Relaxed structures: CuZrP2

In CuZrP2, every Cu atom was replaced by Ag or Au. Each began in the structure of CuZrP2, and the atoms and the lattice relaxed within its symmetry.

CuZrP2 (P4/nmm), relaxed in AM05 (VASP):
{"group": "P4/nmm", "origin": 2, "cell": {"a": 3.563, "c": 9.167}, "sites": [["Cu", "2a", 0.25, 0.75, 0], ["P", "2b", 0.25, 0.75, 0.5], ["P", "2c", 0.25, 0.25, 0.1738], ["Zr", "2c", 0.25, 0.25, 0.7196]]}

CuZrP2 (P4/nmm), relaxed in MS-B86bl (VASP):
{"group": "P4/nmm", "origin": 2, "cell": {"a": 3.601, "c": 9.253}, "sites": [["Cu", "2a", 0.25, 0.75, 0], ["P", "2b", 0.25, 0.75, 0.5], ["P", "2c", 0.25, 0.25, 0.1731], ["Zr", "2c", 0.25, 0.25, 0.7186]]}

AgZrP2 (P4/nmm), unstable to distortion according to a learned potential, relaxed in PBEsol (our DFT code):
{"group": "P4/nmm", "origin": 2, "cell": {"a": 3.686, "c": 9.63}, "sites": [["Ag", "2a", 0.25, 0.75, 0], ["P", "2b", 0.25, 0.75, 0.5], ["P", "2c", 0.25, 0.25, 0.2027], ["Zr", "2c", 0.25, 0.25, 0.7055]]}

AgZrP2 (P4/nmm), unstable to distortion according to a learned potential, relaxed in MS-B86bl (VASP):
{"group": "P4/nmm", "origin": 2, "cell": {"a": 3.721, "c": 9.729}, "sites": [["Ag", "2a", 0.25, 0.75, 0], ["P", "2b", 0.25, 0.75, 0.5], ["P", "2c", 0.25, 0.25, 0.202], ["Zr", "2c", 0.25, 0.25, 0.7038]]}

AuZrP2 (P4/nmm), unstable to distortion according to a learned potential, relaxed in PBEsol (our DFT code):
{"group": "P4/nmm", "origin": 2, "cell": {"a": 3.726, "c": 9.538}, "sites": [["Au", "2a", 0.25, 0.75, 0], ["P", "2b", 0.25, 0.75, 0.5], ["P", "2c", 0.25, 0.25, 0.21], ["Zr", "2c", 0.25, 0.25, 0.7071]]}

AuZrP2 (P4/nmm), unstable to distortion according to a learned potential, relaxed in AM05 (VASP):
{"group": "P4/nmm", "origin": 2, "cell": {"a": 3.722, "c": 9.489}, "sites": [["Au", "2a", 0.25, 0.75, 0], ["P", "2b", 0.25, 0.75, 0.5], ["P", "2c", 0.25, 0.25, 0.2091], ["Zr", "2c", 0.25, 0.25, 0.7077]]}

AuZrP2 (P4/nmm), unstable to distortion according to a learned potential, relaxed in MS-B86bl (VASP):
{"group": "P4/nmm", "origin": 2, "cell": {"a": 3.745, "c": 9.63}, "sites": [["Au", "2a", 0.25, 0.75, 0], ["P", "2b", 0.25, 0.75, 0.5], ["P", "2c", 0.25, 0.25, 0.2078], ["Zr", "2c", 0.25, 0.25, 0.7063]]}

AuZrP2 (P4/nmm), held on the lattice of CuZrP2, relaxed in r2SCAN (our DFT code):
{"group": "P4/nmm", "origin": 2, "cell": {"a": 3.597, "c": 9.318}, "sites": [["Au", "2a", 0.25, 0.75, 0], ["P", "2b", 0.25, 0.75, 0.5], ["P", "2c", 0.25, 0.25, 0.2102], ["Zr", "2c", 0.25, 0.25, 0.7076]]}

AuZrP2 (P4/nmm), held on the lattice of CuZrP2, relaxed in PBEsol (our DFT code):
{"group": "P4/nmm", "origin": 2, "cell": {"a": 3.569, "c": 9.182}, "sites": [["Au", "2a", 0.25, 0.75, 0], ["P", "2b", 0.25, 0.75, 0.5], ["P", "2c", 0.25, 0.25, 0.213], ["Zr", "2c", 0.25, 0.25, 0.71]]}

AuZrP2 (P4/nmm), held on the lattice of CuZrP2, relaxed in MS-B86bl (VASP):
{"group": "P4/nmm", "origin": 2, "cell": {"a": 3.601, "c": 9.253}, "sites": [["Au", "2a", 0.25, 0.75, 0], ["P", "2b", 0.25, 0.75, 0.5], ["P", "2c", 0.25, 0.25, 0.2102], ["Zr", "2c", 0.25, 0.25, 0.7098]]}
